Relaxed structures: AgCuNiSn

The amount of In in AgCuNiSn was varied, by putting it in place of one Ag atom (next to 2 Ag, 2 Cu, 4 Ni and 4 Sn) in cells of 32 and 16 atoms. In each cell the atoms and the lattice relaxed.

AgCuNiSn (Pm), relaxed in PBEsol:
{"group": "Pm", "cell": {"a": 4.976, "b": 4.355, "c": 5.466, "beta": 90.92}, "sites": [["Ag", "1b", 0.14, 0.5, 0.2516], ["Ag", "1b", 0.1526, 0.5, 0.7494], ["Cu", "1a", 0.8387, 0, 0.749], ["Cu", "1b", 0.6859, 0.5, 0.9897], ["Ni", "1a", 0.35, 0, 0.504], ["Ni", "1a", 0.8201, 0, 0.2545], ["Sn", "1a", 0.3615, 0, 0.0116], ["Sn", "1b", 0.6513, 0.5, 0.4903]]}

AgCuNiSn (Pm), relaxed in r2SCAN:
{"group": "Pm", "cell": {"a": 5.033, "b": 4.375, "c": 5.495, "beta": 91.25}, "sites": [["Ag", "1b", 0.1375, 0.5, 0.2508], ["Ag", "1b", 0.1519, 0.5, 0.7478], ["Cu", "1a", 0.8368, 0, 0.7523], ["Cu", "1b", 0.6857, 0.5, 0.9883], ["Ni", "1a", 0.3585, 0, 0.5044], ["Ni", "1a", 0.8159, 0, 0.2549], ["Sn", "1a", 0.3618, 0, 0.0124], ["Sn", "1b", 0.6519, 0.5, 0.4891]]}

In substituting for Ag (next to 2 Ag, 2 Cu, 4 Ni and 4 Sn) in AgCuNiSn (Pm), 12.5% In, relaxed in PBEsol:
32
Lattice="5.0466 4.29 5.4195 -5.0466 4.29 -5.4195 -5.1951 -4.29 5.5555" pbc="T T T"
Ni -3.326 4.337 -2.809
Ag -4.269 2.145 -1.361
Cu -1.646 2.145 -0.053
Cu -6.626 2.145 0.007
Cu -1.61 6.435 -0.026
Sn -3.257 0.001 0.117
Sn -3.257 4.289 0.117
Ag -4.433 2.145 1.425
In 0.559 2.145 1.391
Ag 0.632 6.435 1.352
Ni -6.053 -0.004 1.516
Ni -1.029 0.022 1.473
Ni -1.029 4.267 1.473
Ni 1.72 4.243 2.611
Sn -1.836 6.435 2.744
Ni -3.422 -0.011 2.822
Sn -6.907 2.145 2.776
Sn -1.969 2.145 2.82
Ni -3.422 4.301 2.822
Cu -0.795 0.008 4.099
Ag 0.802 2.145 4.115
Cu -0.795 4.282 4.099
Ag -4.411 -2.145 4.209
Cu -6.053 -0.016 4.227
Ag -4.489 2.145 4.176
Sn -3.185 0.056 5.517
Cu -1.496 2.145 5.461
Sn -3.185 4.234 5.517
Ni -1.006 0.004 6.935
Ag 0.642 2.145 6.91
Sn -1.918 2.145 8.18
Cu -1.007 0.016 9.647

In substituting for Ag (next to 2 Ag, 2 Cu, 4 Ni and 4 Sn) in AgCuNiSn (Pm), 25% In, relaxed in PBEsol:
16
Lattice="-5.2821 4.2304 0.1394 5.2821 4.2304 -0.1394 0.149 -4.2304 -5.4885" pbc="T T T"
In 0.722 -2.115 -4.087
Ag 0.775 2.115 -4.12
Ni -0.914 -0.03 -3.974
Ni -0.914 4.261 -3.974
Ni 1.872 -0.068 -2.872
Ni 1.872 4.298 -2.872
Sn 3.348 2.115 -2.842
Sn -1.725 2.115 -2.732
Ag 0.876 2.115 -1.393
Ag 0.814 6.346 -1.374
Cu -0.796 -0.01 -1.318
Cu -0.796 4.241 -1.318
Cu -1.545 2.115 -0.064
Sn 2.072 4.274 -0.057
Cu -1.556 6.346 -0.018
Sn -3.211 4.187 0.083

In substituting for Ag (next to 2 Ag, 2 Cu, 4 Ni and 4 Sn) in AgCuNiSn (Pm), 25% In, relaxed in r2SCAN:
16
Lattice="-5.3958 4.223 0.1702 5.3958 4.223 -0.1702 0.1834 -4.223 -5.519" pbc="T T T"
In 0.756 -2.111 -4.108
Ag 0.807 2.111 -4.142
Ni -0.935 -0.041 -3.986
Ni -0.935 4.264 -3.986
Ni 1.985 -0.083 -2.909
Sn 3.435 2.111 -2.881
Ni 1.985 4.306 -2.909
Sn -1.73 2.111 -2.75
Ag 0.893 2.111 -1.412
Ag 0.814 6.334 -1.385
Cu -0.859 -0.013 -1.308
Cu -0.859 4.236 -1.308
Cu -1.556 2.111 -0.058
Sn 2.131 4.265 -0.068
Cu -1.57 6.334 -0.006
Sn -3.265 4.181 0.102
